Relaxed structures: WO3

A uniaxial stress strained WO3 along [010]. Positive strain is tensile. The atoms and the rest of the lattice relaxed, so that the only stress is the imposed one.

WO3 (P21/c), -2% uniaxial strain along [010], relaxed in PBEsol (VASP):
{"group": "P2_1/c", "cell": {"a": 7.582, "b": 7.348, "c": 7.705, "beta": 91.08}, "sites": [["O", "4e", 0.011, 0.7145, 0.4934], ["O", "4e", 0.0353, 0.5003, 0.7846], ["O", "4e", 0.2399, 0.2134, 0.7475], ["O", "4e", 0.2599, 0.7141, 0.2474], ["O", "4e", 0.4642, 0.5025, 0.717], ["O", "4e", 0.4883, 0.216, 0.4933], ["W", "4e", 0.0248, 0.7464, 0.2217], ["W", "4e", 0.4739, 0.2483, 0.7222]]}

WO3 (P21/c), -1% uniaxial strain along [010], relaxed in PBEsol (VASP):
{"group": "P2_1/c", "cell": {"a": 7.586, "b": 7.423, "c": 7.718, "beta": 90.77}, "sites": [["O", "4e", 0.0089, 0.7209, 0.4937], ["O", "4e", 0.0305, 0.5011, 0.779], ["O", "4e", 0.2413, 0.218, 0.7478], ["O", "4e", 0.2584, 0.719, 0.2474], ["O", "4e", 0.4688, 0.5021, 0.7236], ["O", "4e", 0.4904, 0.2231, 0.4938], ["W", "4e", 0.022, 0.7431, 0.2223], ["W", "4e", 0.4762, 0.2488, 0.223]]}

WO3 (P21/c), +1% uniaxial strain along [010], relaxed in PBEsol (VASP):
{"group": "P2_1/c", "cell": {"a": 7.528, "b": 7.573, "c": 7.69, "beta": 90.24}, "sites": [["O", "4e", 0.0022, 0.7395, 0.4946], ["O", "4e", 0.0327, 0.5043, 0.7629], ["O", "4e", 0.2456, 0.2161, 0.7481], ["O", "4e", 0.2543, 0.7164, 0.2483], ["O", "4e", 0.4672, 0.0043, 0.2474], ["O", "4e", 0.4977, 0.2448, 0.4944], ["W", "4e", 0.0126, 0.7304, 0.2264], ["W", "4e", 0.4873, 0.2295, 0.7274]]}

WO3 (P21/c), +2% uniaxial strain along [010], relaxed in PBEsol (VASP):
{"group": "P2_1/c", "cell": {"a": 7.622, "b": 7.648, "c": 7.657, "beta": 90.0}, "sites": [["O", "4e", 0.0017, 0.5043, 0.7629], ["O", "4e", 0.0029, 0.239, 0.0046], ["O", "4e", 0.2454, 0.7474, 0.2515], ["O", "4e", 0.2546, 0.2486, 0.2515], ["O", "4e", 0.4971, 0.738, 0.0046], ["O", "4e", 0.4995, 0.0043, 0.764], ["W", "4e", 0.0172, 0.2321, 0.2708], ["W", "4e", 0.4829, 0.7319, 0.271]]}

WO3 (P21/c), +2% uniaxial strain along [010], other dimensions held, relaxed in PBEsol (VASP):
{"group": "P2_1/c", "cell": {"a": 7.623, "b": 7.648, "c": 7.696, "beta": 90.35}, "sites": [["O", "4e", 0.0031, 0.7402, 0.4954], ["O", "4e", 0.0035, 0.5033, 0.7618], ["O", "4e", 0.2455, 0.2464, 0.7484], ["O", "4e", 0.2544, 0.7446, 0.2486], ["O", "4e", 0.4945, 0.5033, 0.7391], ["O", "4e", 0.4963, 0.2411, 0.4954], ["W", "4e", 0.0162, 0.7331, 0.2275], ["W", "4e", 0.483, 0.2336, 0.2277]]}
